Relaxed structures: FePtPdNi

One point defect at a time was put into FePtPdNi: Fe-on-Ni antisite; Ni-on-Pd antisite; Pt-on-Pd antisite. The perfect cell has 32 atoms. Its lattice was held, and the atoms relaxed.

FePtPdNi (I-4m2), spin-polarized, relaxed in r2SCAN:
{"group": "I-4m2", "cell": {"a": 3.858, "c": 7.203}, "sites": [["Fe", "2a", 0, 0, 0], ["Ni", "2b", 0, 0, 0.5], ["Pd", "2c", 0, 0.5, 0.25], ["Pt", "2d", 0, 0.5, 0.75]]}

A neutral Fe-on-Ni antisite in FePtPdNi (I-4m2), 32-atom cell, spin-polarized, relaxed in r2SCAN:
{"group": "I-4m2", "cell": {"a": 7.715, "c": 14.406}, "sites": [["Fe", "2b", 0, 0, 0.5], ["Fe", "2c", 0, 0.5, 0.25], ["Fe", "2d", 0, 0.5, 0.75], ["Fe", "4e", 0, 0, 0.2508], ["Fe", "8g", 0.2466, 0.2466, 0], ["Ni", "2a", 0, 0, 0], ["Ni", "4f", 0, 0.5, 0.0001], ["Ni", "8h", 0.2486, 0.2514, 0.75], ["Pd", "8i", 0, 0.2507, 0.3738], ["Pd", "8i", 0, 0.2507, 0.8748], ["Pt", "8i", 0, 0.2497, 0.6247], ["Pt", "8i", 0, 0.2504, 0.1257]]}

A neutral Fe-on-Ni antisite in FePtPdNi (I-4m2), 32-atom cell, spin-polarized, relaxed in PBEsol:
{"group": "I-4m2", "cell": {"a": 7.595, "c": 14.444}, "sites": [["Fe", "2b", 0, 0, 0.5], ["Fe", "2c", 0, 0.5, 0.25], ["Fe", "2d", 0, 0.5, 0.75], ["Fe", "4e", 0, 0, 0.2501], ["Fe", "8g", 0.2475, 0.2475, 0], ["Ni", "2a", 0, 0, 0], ["Ni", "4f", 0, 0.5, 0.0001], ["Ni", "8h", 0.2492, 0.2508, 0.75], ["Pd", "8i", 0, 0.2501, 0.3749], ["Pd", "8i", 0, 0.2507, 0.8746], ["Pt", "8i", 0, 0.2492, 0.6243], ["Pt", "8i", 0, 0.2502, 0.1257]]}

A neutral Ni-on-Pd antisite in FePtPdNi (I-4m2), 32-atom cell, spin-polarized, relaxed in r2SCAN:
{"group": "I-4m2", "cell": {"a": 7.715, "c": 14.406}, "sites": [["Fe", "8i", 0, 0.2447, 0.8768], ["Fe", "8i", 0, 0.2501, 0.3748], ["Ni", "2a", 0, 0, 0], ["Ni", "8i", 0, 0.2423, 0.1247], ["Ni", "8i", 0, 0.2516, 0.624], ["Pd", "2b", 0, 0, 0.5], ["Pd", "4f", 0, 0.5, 0.0001], ["Pd", "8h", 0.25, 0.25, 0.75], ["Pt", "2c", 0, 0.5, 0.25], ["Pt", "2d", 0, 0.5, 0.75], ["Pt", "4e", 0, 0, 0.2531], ["Pt", "8g", 0.245, 0.245, 0]]}

A neutral Ni-on-Pd antisite in FePtPdNi (I-4m2), 32-atom cell, spin-polarized, relaxed in PBEsol:
{"group": "I-4m2", "cell": {"a": 7.595, "c": 14.444}, "sites": [["Fe", "8i", 0, 0.2442, 0.8763], ["Fe", "8i", 0, 0.25, 0.3756], ["Ni", "2a", 0, 0, 0], ["Ni", "8i", 0, 0.2433, 0.1241], ["Ni", "8i", 0, 0.2508, 0.6243], ["Pd", "2b", 0, 0, 0.5], ["Pd", "4f", 0, 0.5, 0.0004], ["Pd", "8h", 0.2499, 0.2501, 0.75], ["Pt", "2c", 0, 0.5, 0.25], ["Pt", "2d", 0, 0.5, 0.75], ["Pt", "4e", 0, 0, 0.2518], ["Pt", "8g", 0.2454, 0.2454, 0]]}

A neutral Pt-on-Pd antisite in FePtPdNi (I-4m2), 32-atom cell, spin-polarized, relaxed in r2SCAN:
{"group": "I-4m2", "cell": {"a": 7.715, "c": 14.406}, "sites": [["Fe", "8i", 0, 0.2496, 0.8751], ["Fe", "8i", 0, 0.2499, 0.375], ["Ni", "8i", 0, 0.2497, 0.1253], ["Ni", "8i", 0, 0.2509, 0.6249], ["Pd", "2b", 0, 0, 0.5], ["Pd", "4f", 0, 0.5, 0.5004], ["Pd", "8h", 0.25, 0.25, 0.25], ["Pt", "2a", 0, 0, 0], ["Pt", "2c", 0, 0.5, 0.25], ["Pt", "2d", 0, 0.5, 0.75], ["Pt", "4e", 0, 0, 0.2515], ["Pt", "8g", 0.2496, 0.2496, 0.5]]}

A neutral Pt-on-Pd antisite in FePtPdNi (I-4m2), 32-atom cell, spin-polarized, relaxed in PBEsol:
{"group": "I-4m2", "cell": {"a": 7.595, "c": 14.444}, "sites": [["Fe", "8i", 0, 0.2495, 0.8749], ["Fe", "8i", 0, 0.2501, 0.375], ["Ni", "8i", 0, 0.2495, 0.1252], ["Ni", "8i", 0, 0.2502, 0.6249], ["Pd", "2b", 0, 0, 0.5], ["Pd", "4f", 0, 0.5, 0.5001], ["Pd", "8h", 0.2499, 0.2501, 0.75], ["Pt", "2a", 0, 0, 0], ["Pt", "2c", 0, 0.5, 0.25], ["Pt", "2d", 0, 0.5, 0.75], ["Pt", "4e", 0, 0, 0.2509], ["Pt", "8g", 0.2496, 0.2496, 0.5]]}
